Computed properties of Zr3MoSe4Te4 (P3m1)

This crystal was built from W3MoSe4Te4 (P3m1; itself made from WSe2 by substitution) by replacing W by Zr.

Structure relaxed by rev-vdW-DF2 in the program VASP.

Computing times, on virtual CPUs of a shared server
Method | k-points | One run
rev-vdW-DF2 (VASP) | 10×10×1 | 4.8 min on 8 CPUs
One run is the wall time to compute the 12-atom cell from scratch, at fixed geometry with those k-points, plus any analysis of its bands, orbitals and charges, which differs between methods.

The density of states is a broadened average over interpolated bands, and can be 20% or more from the value at the Fermi level itself.

The crystal is trigonal (P3m1). Its primitive cell in fractional coordinates:
a, b, c = 3.683, 3.683, 26.889 Å; α, β, γ = 90°, 90°, 120°
Se 0 0 0.8052
Se 0.6667 0.3333 0.6932
Se 0.6667 0.3333 0.059
Se 0.6667 0.3333 0.1847
Mo 0 0 0.6365
Te 0.6667 0.3333 0.5699
Te 0 0 0.9397
Te 0 0 0.3025
Te 0 0 0.4474
Zr 0.6667 0.3333 0.8654
Zr 0 0 0.1218
Zr 0.6667 0.3333 0.3746

Method | Formation energy (eV/atom) | Volume per atom (Å³) | Density of states within 0.4 eV of E_F (states/eV per atom)
rev-vdW-DF2 | −0.812 | 26.32 | 0.50

It has no band gap in rev-vdW-DF2, and the states at the Fermi level are mainly Zr d and Te p.